Relaxed structures: PbF2

Films of PbF2 were cut with (001) or (010) faces. Each has the bulk's composition, and bare surfaces. The in-plane lattice was held at the bulk's, and all atoms relaxed.

The (001) surface of PbF2 (Pnma), 11.5 Å film, relaxed in r2SCAN (VASP):
18
Lattice="6.4083 0 0 0 3.879 0 0 0 22.9682" pbc="T T F"
F 6.398 0.97 6.635
Pb 1.51 2.909 6.877
F 4.075 2.909 7.193
F 2.318 0.97 8.09
Pb 4.8 0.97 8.404
F 0.337 2.909 8.82
F 3.378 2.909 10.303
Pb 1.635 0.97 10.682
F 5.515 0.97 10.981
F 0.893 2.909 11.987
Pb 4.774 2.909 12.286
F 3.03 0.97 12.666
F 6.071 0.97 14.148
Pb 1.608 2.909 14.565
F 4.09 2.909 14.878
F 2.333 0.97 15.775
Pb 4.899 0.97 16.091
F 0.011 2.909 16.334

The (001) surface of PbF2 (Pnma), 11.5 Å film, relaxed in PBEsol (GPAW):
18
Lattice="6.3944 0 0 0 3.8573 0 0 0 22.9682" pbc="T T F"
F 0.003 0.964 6.631
Pb 1.512 2.893 6.919
F 4.071 2.893 7.193
F 2.318 0.964 8.131
Pb 4.806 0.964 8.389
F 0.314 2.893 8.826
F 3.351 2.893 10.325
Pb 1.638 0.964 10.708
F 5.496 0.964 10.958
F 0.898 2.893 12.01
Pb 4.756 2.893 12.26
F 3.044 0.964 12.643
F 6.081 0.964 14.142
Pb 1.589 2.893 14.579
F 4.077 2.893 14.838
F 2.324 0.964 15.775
Pb 4.882 0.964 16.05
F 6.391 2.893 16.337

The (010) surface of PbF2 (Pnma), 7.7 Å film, relaxed in r2SCAN (VASP):
24
Lattice="7.6641 0 0 0 6.4083 0 0 0 18.7859" pbc="T T F"
F 4.342 2.437 6.328
F 7.154 5.641 6.328
Pb 6.82 1.662 6.615
Pb 4.676 4.866 6.615
F 1.305 2.93 6.767
F 2.527 6.134 6.767
F 5.215 0.359 8.003
F 6.281 3.563 8.003
Pb 2.988 1.715 8.072
Pb 0.844 4.919 8.072
F 0.368 0.985 8.415
F 3.464 4.19 8.415
F 4.2 2.219 10.371
F 7.296 5.423 10.371
Pb 6.82 1.489 10.714
Pb 4.676 4.693 10.714
F 1.383 2.845 10.783
F 2.449 6.05 10.783
F 5.137 0.274 12.019
F 6.359 3.478 12.019
Pb 2.988 1.542 12.171
Pb 0.844 4.746 12.171
F 0.51 0.767 12.458
F 3.322 3.971 12.458
